HfZrTiCN2 (Amm2)

HfZrTiCN2 was modelled from HfZr2CN2 (I4mm; itself made from ZrN by substitution) by replacing 50% of the Zr by Ti in an ordered pattern.

PBE: plane-wave DFT (VASP), gave the structure
PET-OMat-S: machine-learned potential, relaxed for itself

Computing times, on virtual CPUs of a shared server
Method | k-points | One run
PBE (VASP) | 7×7×7 | 5 min on 2 CPUs
revTPSS (VASP) | 7×7×7 | 4.3 min on 6 CPUs
PET-OMat-S | n/a | under 1 s on 1 CPU
One run is the wall time to compute the 12-atom cell from scratch, at fixed geometry with those k-points, plus any analysis of its bands, orbitals and charges, which differs between methods.

The density of states is a broadened average over interpolated bands, and can be 20% or more from the value at the Fermi level itself. The formation energy's elemental references include diamond-cubic C. A review of the runs doubts the density of states, as the k-mesh, or the interpolation on it, may be too coarse.

Formation energy (eV/atom): PBE gives −1.479, PET-OMat-S gives −1.510
Volume per atom (Å³): PBE gives 11.49, PET-OMat-S gives 11.49
Bulk modulus (GPa): PET-OMat-S gives 238
Density of states within 0.4 eV of E_F (states/eV per atom): PBE gives 0.30

It has no band gap in PBE, and the states at the Fermi level are mainly Ti d and Zr d.

At 0 K, PET-OMat-S finds no imaginary vibration in a supercell of 48 atoms. Its PBE energy of mixing from HfZr2CN2 and HfTi2CN2 in the I4mm structure is +32 meV/atom.

data_HfZrTiCN2
_symmetry_space_group_name_H-M 'Amm2'
_symmetry_Int_Tables_number 38
_cell_length_a 4.505
_cell_length_b 4.504
_cell_length_c 13.593
_cell_angle_alpha 90
_cell_angle_beta 90
_cell_angle_gamma 90
loop_
_atom_site_label
_atom_site_fract_x
_atom_site_fract_y
_atom_site_fract_z
C1 0.5 0 0.4969
C2 0 0 0.0014
N1 0.5 0 0.8303
N2 0 0 0.3339
N3 0 0 0.6658
N4 0.5 0 0.1716
Zr1 0 0 0.8365
Ti1 0.5 0 0.3395
Zr2 0.5 0 0.9972
Ti2 0 0 0.4965
Hf1 0.5 0 0.6644
Hf2 0 0 0.1659